Tetragonal Cs4TlF5 from first principles

This crystal was derived from Rb4TlF5 (I4) by replacing Rb by Cs.

The geometry is from r2SCAN (our DFT code, 500 eV cutoff) under symmetry constraints. Single-point runs followed with the hybrid HSE06 (our DFT code). Values from PBEsol (our DFT code) follow a separate relaxation.

Computing times, on virtual CPUs of a shared AMD EPYC server
Method | k-points | One run
r2SCAN (our DFT code) | 5×5×5 | 62 s on 1 CPU
PBEsol (our DFT code) | 5×5×5 | 34 s on 1 CPU
r2SCAN+D4 (our DFT code) | 5×5×5 | 33 s on 1 CPU
LMBJ (VASP) | 5×5×5 | not given
HSE06 (our DFT code) | 3×3×3 | 46 s on 1 CPU
HISS (our DFT code) | 3×3×3 | 52 s on 1 CPU
HSE06+BSE (VASP) | 4×4×4 | not given
One run is the wall time to compute the 10-atom cell from scratch, at fixed geometry with those k-points, plus any analysis of its bands, orbitals and charges, which differs between methods. The time of a method with +BSE in its name includes its semilocal bands and screening, but not the run whose gap it borrows.

Spin-orbit coupling is left out of the properties listed below, though the crystal holds Tl.

Band gap (eV): r2SCAN gives 5.15, HSE06 gives 5.89, PBEsol gives 4.64
Formation energy (eV/atom): r2SCAN gives −2.658, PBEsol gives −2.458
Volume per atom (Å³): r2SCAN gives 26.03, PBEsol gives 25.40
Bulk modulus (GPa): PBEsol gives 24
Harmonic-mean hole mass (m_e): r2SCAN gives 2.43, PBEsol gives 2.20
Long-wavelength refractive index: r2SCAN gives 1.59, PBEsol gives 1.64

In r2SCAN the gap is indirect; the valence edge is mainly F p and Tl s; the conduction edge is mainly Tl p and Cs s. Excitons were added by the Bethe-Salpeter equation (HSE06+BSE, in VASP), on PBEsol bands moved rigidly to the gap of HSE06. In tests, such excitons' binding energies lay up to 35% above those of published calculations. The ions are held still. In a polar crystal their screening weakens the real binding, at times severalfold if it is well under 1 eV. The equation's k-mesh and limited bands can put its refractive index 5% off, or 10% near the absorption edge. HSE06's gap is often 1 to 3 eV too narrow in a wide-gap crystal, and about 1 eV in a thin film, which puts the excitons too low by as much, and an index up to 15% too high. In HSE06+BSE, the lowest direct exciton's binding energy is 1.48 eV, the lowest bright exciton's energy is 4.52 eV and the mean refractive index at 589 nm is 1.75. The binding energy counts from the smallest direct gap, and that exciton is bright.

At 0 K, r2SCAN finds no imaginary vibration at the zone centre, though the machine-learned potential PET-MAD-S 1.6 finds a vibration that is very soft or unstable.

The crystal is tetragonal (I4). Its primitive cell in extended XYZ format, in Å:
10
Lattice="-4.6437 4.6437 3.0179 4.6437 -4.6437 3.0179 4.6437 4.6437 -3.0179" pbc="T T T"
F 0 0 5.328
F 2.684 0.871 3.073
F 5.515 1.96 0.055
F 1.96 3.773 0.055
F -0.871 2.684 3.073
Cs 2.754 0.923 0.039
Cs 0.923 6.533 0.039
Cs 1.89 3.721 3.057
Cs 3.721 -1.89 3.057
Tl 0 0 2.957

Cs has 6 F at 2.95 to 3.06 Å; Tl has 5 F at 2.37 to 2.82 Å.